Crystal record: Mn3MoO6 (R-3)

This crystal was derived from Mn3WO6 (R3) by replacing W by Mo.

Method
r2SCAN: meta-GGA DFT (VASP), gave the structure
G0W0@r2SCAN: many-body GW (VASP), at the r2SCAN geometry
PBEsol: plane-wave DFT (GPAW), relaxed for itself

Computing times, on virtual CPUs of a shared AMD EPYC server
Method | k-points | One run
r2SCAN (VASP) | 3×3×3 | not given
PBEsol (GPAW) | 3×3×3 | 6.6 min on 6 CPUs
r2SCAN+rVV10 (VASP) | 3×3×3 | not given
TASK (VASP) | 3×3×3 | not given
HSE06 (Quantum ESPRESSO) | 2×2×2 | not given
HSEsol (VASP) | 2×2×2 | not given
G0W0@r2SCAN (VASP) | 2×2×2 | not given
PBEsol+DMFT (w2dynamics) | 6×6×6 | not given
One run is the wall time to compute the 20-atom cell from scratch, at fixed geometry with those k-points, plus any analysis of its bands, orbitals and charges, which differs between methods. DMFT's k-points and times are for primitive cells, which can have fewer atoms, and one run covers its bands and all the iterations of its loop.

The G0W0@r2SCAN gap is rough, as its basis and k-mesh aren't fully converged. The formation energy's elemental references include antiferromagnetic fcc Mn. The spins were started parallel, and another order may lie lower.

Structure
{"space_group": "R-3 (No. 148, hexagonal axes)", "abc_angstrom": [8.825, 8.825, 10.286], "angles": [90, 90, 120], "sites": [["O", "18f", 0.1952, 0.1737, 0.1016], ["O", "18f", 0.0155, 0.1823, 0.3855], ["Mn", "18f", 0.3968, 0.103, 0.0421], ["Mo", "3a", 0, 0, 0], ["Mo", "3b", 0, 0, 0.5]]}

Stability
At 0 K, the machine-learned potential MACE-MPA-0 finds no imaginary vibration at the zone centre.

Properties
Band gap (eV): r2SCAN gives 0.28, G0W0@r2SCAN gives 0.64, PBEsol gives 0.00
Formation energy (eV/atom): r2SCAN gives −2.067, PBEsol gives −1.545
Spin moment per atom (μB): r2SCAN gives 1.50, PBEsol gives 1.20
Volume per atom (Å³): r2SCAN gives 11.56, PBEsol gives 10.66

The r2SCAN gap is so narrow that the bands may be crossed or inverted. The hybrid HSE06 in the program Quantum ESPRESSO disagrees on the band gap, giving 1.21 eV. The hybrid HSEsol in the program VASP disagrees on the band gap, giving 1.17 eV. Dynamical mean-field theory (PBEsol+DMFT in w2dynamics; U = 6.8 eV and J = 0.76 eV on Mn d; U = 3.7 eV and J = 0.53 eV on Mo d; a static U of 8 eV on O p) describes the paramagnet at 600 K. Such results depend on U and J, and a gap is typically 0.6 eV off. The paramagnet is an insulator, whose states are 55% Mn and Mo d just below the gap and 75% just above. It has a gap of about 2.2 eV and unscreened d moments of up to 4.8 μB.